Relaxed structures: InGa3Al4As8

One point defect at a time was put into InGa3Al4As8: Al vacancy (site 1 of 3); Al-on-Ga antisite (site 1 of 2). The perfect cell has 32 atoms. Its lattice was held, and the atoms relaxed.

InGa3Al4As8 (C2), relaxed in r2SCAN (VASP):
{"group": "C2", "cell": {"a": 11.445, "b": 11.457, "c": 8.096, "beta": 134.94}, "sites": [["Al", "2a", 0, 0.9995, 0], ["Al", "2b", 0, 0.4995, 0.5], ["Al", "4c", 0.2498, 0.75, 0.4991], ["As", "4c", 0.0003, 0.625, 0.2508], ["As", "4c", 0.0007, 0.1301, 0.2399], ["As", "4c", 0.2402, 0.37, 0.241], ["As", "4c", 0.25, 0.8751, 0.2502], ["Ga", "2a", 0, 0.5002, 0], ["Ga", "4c", 0.2499, 0.25, 0], ["In", "2b", 0, 0.0005, 0.5]]}

A neutral Al vacancy (site 1 of 3) in InGa3Al4As8 (C2), 32-atom cell, relaxed in r2SCAN (VASP):
{"group": "C2", "cell": {"a": 11.462, "b": 11.457, "c": 11.445, "beta": 90.03}, "sites": [["Al", "2b", 0, 0.4978, 0.5], ["Al", "4c", 0.249, 0.2499, 0.502], ["Al", "4c", 0.2491, 0.2505, 0.9965], ["Al", "4c", 0.2496, 0.9966, 0.752], ["As", "4c", 0.1032, 0.1306, 0.101], ["As", "4c", 0.1183, 0.8696, 0.3783], ["As", "4c", 0.1233, 0.376, 0.8784], ["As", "4c", 0.1248, 0.373, 0.3751], ["As", "4c", 0.125, 0.6271, 0.6198], ["As", "4c", 0.1251, 0.625, 0.1272], ["As", "4c", 0.1253, 0.1242, 0.6273], ["As", "4c", 0.1283, 0.8706, 0.8762], ["Ga", "2a", 0, 0.5025, 0], ["Ga", "2b", 0, 0.0007, 0.5], ["Ga", "4c", 0.0013, 0.2508, 0.7542], ["Ga", "4c", 0.0049, 0.7493, 0.7514], ["In", "4c", 0.2363, 0.0067, 0.2411]]}

A neutral Al vacancy (site 1 of 3) in InGa3Al4As8 (C2), 32-atom cell, relaxed in PBEsol (GPAW):
{"group": "C2", "cell": {"a": 11.478, "b": 11.473, "c": 11.461, "beta": 90.04}, "sites": [["Al", "2b", 0, 0.4975, 0.5], ["Al", "4c", 0.2486, 0.25, 0.5017], ["Al", "4c", 0.2487, 0.996, 0.7536], ["Al", "4c", 0.2491, 0.25, 0.9995], ["As", "4c", 0.0986, 0.1249, 0.0951], ["As", "4c", 0.1187, 0.87, 0.3779], ["As", "4c", 0.1235, 0.8764, 0.8818], ["As", "4c", 0.1241, 0.3757, 0.8794], ["As", "4c", 0.1248, 0.3726, 0.3735], ["As", "4c", 0.1258, 0.6258, 0.127], ["As", "4c", 0.1258, 0.1242, 0.6279], ["As", "4c", 0.1258, 0.627, 0.6214], ["Ga", "2a", 0, 0.5034, 0], ["Ga", "2b", 0, 0.0015, 0.5], ["Ga", "4c", 0.0007, 0.2488, 0.7563], ["Ga", "4c", 0.0056, 0.751, 0.7531], ["In", "4c", 0.2352, 0.0067, 0.2396]]}

A neutral Al-on-Ga antisite (site 1 of 2) in InGa3Al4As8 (C2), 32-atom cell, relaxed in r2SCAN (VASP):
32
Lattice="-5.7309 -5.7285 0.0017 -5.7309 5.7285 0.0017 0.0034 0 -11.4448" pbc="T T T"
Al -8.587 2.863 -11.439
As -4.359 -4.232 -10.079
As -7.104 -1.495 -10.072
As -1.431 -1.43 -10.014
As -4.29 1.431 -10.011
Al -5.726 -2.864 -8.579
In -8.594 0.005 -8.588
Al -2.862 -0.004 -8.578
Ga -5.729 2.863 -8.581
As -4.297 -1.432 -7.15
As -1.433 1.434 -7.154
As -7.105 1.489 -7.086
As -4.347 4.239 -7.093
Al -8.59 -2.866 -5.716
Al -2.868 -2.864 -5.724
Al -5.729 -0.004 -5.72
Ga -5.729 5.728 -5.719
As -4.358 1.493 -4.356
As -7.164 -1.431 -4.291
As -10.023 1.432 -4.287
As -7.11 4.237 -4.349
Ga -5.731 -2.865 -2.858
Al -8.595 -0.006 -2.858
In -2.866 0.007 -2.863
Ga -5.73 2.864 -2.858
As -7.106 -4.238 -1.363
As -4.348 -1.49 -1.37
As -10.028 -1.431 -1.426
As -7.167 1.432 -1.43
Ga -5.731 0.002 0.001
Al -2.871 2.866 -0.003
Al -5.73 5.723 0.001

A neutral Al-on-Ga antisite (site 1 of 2) in InGa3Al4As8 (C2), 32-atom cell, relaxed in PBEsol (GPAW):
32
Lattice="-5.7392 -5.7366 0.002 -5.7392 5.7366 0.002 0.004 0 -11.4606" pbc="T T T"
Al -8.597 2.866 -11.454
As -4.359 -4.243 -10.088
As -7.119 -1.495 -10.08
As -1.434 -1.43 -10.029
As -4.294 1.434 -10.024
Al -5.734 -2.869 -8.591
In -8.605 0.004 -8.597
Al -2.866 -0.004 -8.591
Ga -5.737 2.868 -8.593
As -4.303 -1.433 -7.162
As -1.435 1.437 -7.167
As -7.12 1.487 -7.097
As -4.346 4.248 -7.105
Ga -5.737 -5.735 -5.728
Al -8.599 -2.871 -5.725
Al -2.875 -2.868 -5.733
Al -5.737 -0.006 -5.728
As -4.357 1.489 -4.36
As -7.127 4.247 -4.352
As -7.175 -1.432 -4.297
As -10.036 1.434 -4.293
Ga -5.739 -2.869 -2.863
Al -8.608 -0.005 -2.862
In -2.869 0.006 -2.865
Ga -5.738 2.868 -2.862
As -7.121 -4.248 -1.365
As -4.349 -1.489 -1.374
As -10.042 -1.431 -1.428
As -7.18 1.434 -1.432
Ga -5.74 0.004 0.001
Al -2.878 2.87 -0.002
Al -5.738 5.73 0.002
